Relaxed structures: TiNiSi4

In TiNiSi4, every Ti atom was replaced by Zr or Ta. Each began in the structure of TiNiSi4, and the atoms and the lattice relaxed within its symmetry.

TiNiSi4 (R-3m), relaxed in r2SCAN (VASP):
{"group": "R-3m", "cell": {"a": 3.655, "c": 22.714}, "sites": [["Ni", "3b", 0, 0, 0.5], ["Si", "6c", 0, 0, 0.1208], ["Si", "6c", 0, 0, 0.4], ["Ti", "3a", 0, 0, 0]]}

TiNiSi4 (R-3m), relaxed in LDA (Quantum ESPRESSO):
{"group": "R-3m", "cell": {"a": 3.617, "c": 22.451}, "sites": [["Ni", "3b", 0, 0, 0.5], ["Si", "6c", 0, 0, 0.121], ["Si", "6c", 0, 0, 0.3989], ["Ti", "3a", 0, 0, 0]]}

TiNiSi4 (R-3m), relaxed in r2SCAN+rVV10 (VASP):
{"group": "R-3m", "cell": {"a": 3.649, "c": 22.673}, "sites": [["Ni", "3b", 0, 0, 0.5], ["Si", "6c", 0, 0, 0.1209], ["Si", "6c", 0, 0, 0.3998], ["Ti", "3a", 0, 0, 0]]}

TiNiSi4 (R-3m), relaxed in SCAN+rVV10 (VASP):
{"group": "R-3m", "cell": {"a": 3.637, "c": 22.695}, "sites": [["Ni", "3b", 0, 0, 0.5], ["Si", "6c", 0, 0, 0.1209], ["Si", "6c", 0, 0, 0.4], ["Ti", "3a", 0, 0, 0]]}

ZrNiSi4 (R-3m), relaxed in r2SCAN (VASP):
{"group": "R-3m", "cell": {"a": 3.692, "c": 23.797}, "sites": [["Ni", "3b", 0, 0, 0.5], ["Si", "6c", 0, 0, 0.1225], ["Si", "6c", 0, 0, 0.4051], ["Zr", "3a", 0, 0, 0]]}

ZrNiSi4 (R-3m), relaxed in LDA (Quantum ESPRESSO):
{"group": "R-3m", "cell": {"a": 3.652, "c": 23.541}, "sites": [["Ni", "3b", 0, 0, 0.5], ["Si", "6c", 0, 0, 0.1231], ["Si", "6c", 0, 0, 0.4043], ["Zr", "3a", 0, 0, 0]]}

ZrNiSi4 (R-3m), relaxed in SCAN+rVV10 (VASP):
{"group": "R-3m", "cell": {"a": 3.672, "c": 23.781}, "sites": [["Ni", "3b", 0, 0, 0.5], ["Si", "6c", 0, 0, 0.1227], ["Si", "6c", 0, 0, 0.4052], ["Zr", "3a", 0, 0, 0]]}

TaNiSi4 (R-3m), relaxed in r2SCAN (VASP):
{"group": "R-3m", "cell": {"a": 3.68, "c": 22.599}, "sites": [["Ni", "3b", 0, 0, 0.5], ["Si", "6c", 0, 0, 0.1227], ["Si", "6c", 0, 0, 0.3997], ["Ta", "3a", 0, 0, 0]]}

TaNiSi4 (R-3m), relaxed in PBEsol (VASP):
{"group": "R-3m", "cell": {"a": 3.67, "c": 22.595}, "sites": [["Ni", "3b", 0, 0, 0.5], ["Si", "6c", 0, 0, 0.1229], ["Si", "6c", 0, 0, 0.3993], ["Ta", "3a", 0, 0, 0]]}

TaNiSi4 (R-3m), relaxed in LDA (Quantum ESPRESSO):
{"group": "R-3m", "cell": {"a": 3.645, "c": 22.42}, "sites": [["Ni", "3b", 0, 0, 0.5], ["Si", "6c", 0, 0, 0.123], ["Si", "6c", 0, 0, 0.3992], ["Ta", "3a", 0, 0, 0]]}

TaNiSi4 (R-3m), relaxed in r2SCAN+rVV10 (VASP):
{"group": "R-3m", "cell": {"a": 3.673, "c": 22.58}, "sites": [["Ni", "3b", 0, 0, 0.5], ["Si", "6c", 0, 0, 0.1228], ["Si", "6c", 0, 0, 0.3997], ["Ta", "3a", 0, 0, 0]]}

TaNiSi4 (R-3m), relaxed in SCAN+rVV10 (VASP):
{"group": "R-3m", "cell": {"a": 3.658, "c": 22.552}, "sites": [["Ni", "3b", 0, 0, 0.5], ["Si", "6c", 0, 0, 0.1226], ["Si", "6c", 0, 0, 0.3994], ["Ta", "3a", 0, 0, 0]]}

ZrNiSi4 (R-3m), held on the lattice of TiNiSi4, relaxed in r2SCAN (VASP):
{"group": "R-3m", "cell": {"a": 3.656, "c": 22.708}, "sites": [["Ni", "3b", 0, 0, 0.5], ["Si", "6c", 0, 0, 0.1242], ["Si", "6c", 0, 0, 0.4037], ["Zr", "3a", 0, 0, 0]]}

ZrNiSi4 (R-3m), held on the lattice of TiNiSi4, relaxed in LDA (Quantum ESPRESSO):
{"group": "R-3m", "cell": {"a": 3.617, "c": 22.452}, "sites": [["Ni", "3b", 0, 0, 0.5], ["Si", "6c", 0, 0, 0.1243], ["Si", "6c", 0, 0, 0.4029], ["Zr", "3a", 0, 0, 0]]}

ZrNiSi4 (R-3m), held on the lattice of TiNiSi4, relaxed in SCAN+rVV10 (VASP):
{"group": "R-3m", "cell": {"a": 3.637, "c": 22.693}, "sites": [["Ni", "3b", 0, 0, 0.5], ["Si", "6c", 0, 0, 0.1239], ["Si", "6c", 0, 0, 0.4038], ["Zr", "3a", 0, 0, 0]]}
